Relaxed structures: SnGeS2Se2

Sheets with different numbers of (100) layers were taken from layered SnGeS2Se2, stacked as in the bulk. Indices refer to the conventional cell of the ordered crystal (C2/m). Each sheet stands free in vacuum, and its atoms and in-plane lattice relaxed.

SnGeS2Se2 (C2/m), relaxed in rev-vdW-DF2 (Quantum ESPRESSO):
{"group": "C2/m", "cell": {"a": 13.439, "b": 3.666, "c": 6.328, "beta": 115.45}, "sites": [["Ge", "2d", 0, 0.5, 0.5], ["S", "4i", 0.116, 0, 0.7633], ["Se", "4i", 0.1316, 0.5, 0.3038], ["Sn", "2a", 0, 0, 0]]}

SnGeS2Se2 (C2/m), relaxed in PBEsol+D3(BJ) (GPAW):
{"group": "C2/m", "cell": {"a": 12.786, "b": 3.592, "c": 6.208, "beta": 116.31}, "sites": [["Ge", "2d", 0, 0.5, 0.5], ["S", "4i", 0.1219, 0, 0.7683], ["Se", "4i", 0.138, 0.5, 0.3101], ["Sn", "2a", 0, 0, 0]]}

SnGeS2Se2 (C2/m), relaxed in LDA (CP2K):
{"group": "C2/m", "cell": {"a": 13.054, "b": 3.602, "c": 6.225, "beta": 115.8}, "sites": [["Ge", "2d", 0, 0.5, 0.5], ["S", "4i", 0.1179, 0, 0.7646], ["Se", "4i", 0.1333, 0.5, 0.3051], ["Sn", "2a", 0, 0, 0]]}

A sheet of SnGeS2Se2 (C2/m), 1 layer, relaxed in r2SCAN+D3(BJ) (VASP):
6
Lattice="6.2745 0 0 0 3.619 0 0 0 16.1986" pbc="T T F"
Se 5.131 1.809 6.513
S 2.157 0 6.724
Sn 0 0 8.099
Ge 3.137 1.809 8.099
S 4.117 0 9.475
Se 1.144 1.809 9.685

A sheet of SnGeS2Se2 (C2/m), 1 layer, relaxed in rev-vdW-DF2 (Quantum ESPRESSO):
6
Lattice="6.308 0 0 0 3.6439 0 0 0 16.1986" pbc="T T F"
Se 5.157 1.822 6.49
S 2.169 0 6.7
Sn 0 0 8.099
Ge 3.154 1.822 8.099
S 4.139 0 9.499
Se 1.151 1.822 9.709

A sheet of SnGeS2Se2 (C2/m), 1 layer, relaxed in PBEsol+D3(BJ) (GPAW):
6
Lattice="6.1953 0 0 0 3.5727 0 0 0 16.1986" pbc="T T F"
Se 5.062 1.786 6.499
S 2.135 0 6.709
Sn 0 0 8.099
Ge 3.098 1.786 8.099
S 4.06 0 9.49
Se 1.133 1.786 9.699

A sheet of SnGeS2Se2 (C2/m), 1 layer, relaxed in LDA (CP2K):
6
Lattice="6.1968 0 0 0 3.574 0 0 0 16.1986" pbc="T T F"
Se 5.067 1.787 6.52
S 2.134 0 6.721
Sn 0 0 8.099
Ge 3.098 1.787 8.099
S 4.063 0 9.478
Se 1.13 1.787 9.679

A sheet of SnGeS2Se2 (C2/m), 2 layers, relaxed in r2SCAN+D3(BJ) (VASP):
12
Lattice="6.2739 0 0 0 3.6222 0 0 0 22.2455" pbc="T T F"
Se 5.132 1.811 6.461
S 2.168 0 6.672
Sn 0.007 0 8.04
Ge 3.143 1.811 8.053
S 4.133 0 9.43
Se 1.149 1.811 9.624
Se 2.252 0 12.622
S 5.542 1.811 12.816
Ge 0.258 0 14.192
Sn 3.394 1.811 14.206
S 1.233 1.811 15.573
Se 4.544 0 15.784

A sheet of SnGeS2Se2 (C2/m), 2 layers, relaxed in rev-vdW-DF2 (Quantum ESPRESSO):
12
Lattice="6.3186 0 0 0 3.6535 0 0 0 22.2455" pbc="T T F"
Se 5.155 1.827 6.484
S 2.18 0 6.696
Sn 0.001 0 8.079
Ge 3.158 1.827 8.104
S 4.162 0 9.503
Se 1.15 1.827 9.692
Se 2.275 0 12.553
S 5.582 1.827 12.742
Ge 0.267 0 14.141
Sn 3.425 1.827 14.166
S 1.245 1.827 15.549
Se 4.589 0 15.761

A sheet of SnGeS2Se2 (C2/m), 2 layers, relaxed in PBEsol+D3(BJ) (GPAW):
12
Lattice="6.2052 0 0 0 3.5807 0 0 0 22.2455" pbc="T T F"
Se 5.064 1.79 6.656
S 2.162 0 6.871
Sn 0.012 0 8.235
Ge 3.112 1.79 8.273
S 4.1 0 9.657
Se 1.135 1.79 9.841
Se 2.229 0 12.405
S 5.469 1.79 12.589
Ge 0.252 0 13.973
Sn 3.352 1.79 14.011
S 1.202 1.79 15.374
Se 4.505 0 15.589

A sheet of SnGeS2Se2 (C2/m), 2 layers, relaxed in LDA (CP2K):
12
Lattice="6.2137 0 0 0 3.5876 0 0 0 22.2455" pbc="T T F"
Se 5.072 1.794 6.62
S 2.154 0 6.825
Sn 0.006 0 8.182
Ge 3.11 1.794 8.213
S 4.098 0 9.587
Se 1.131 1.794 9.767
Se 2.238 0 12.478
S 5.485 1.794 12.658
Ge 0.259 0 14.032
Sn 3.363 1.794 14.064
S 1.215 1.794 15.421
Se 4.51 0 15.625
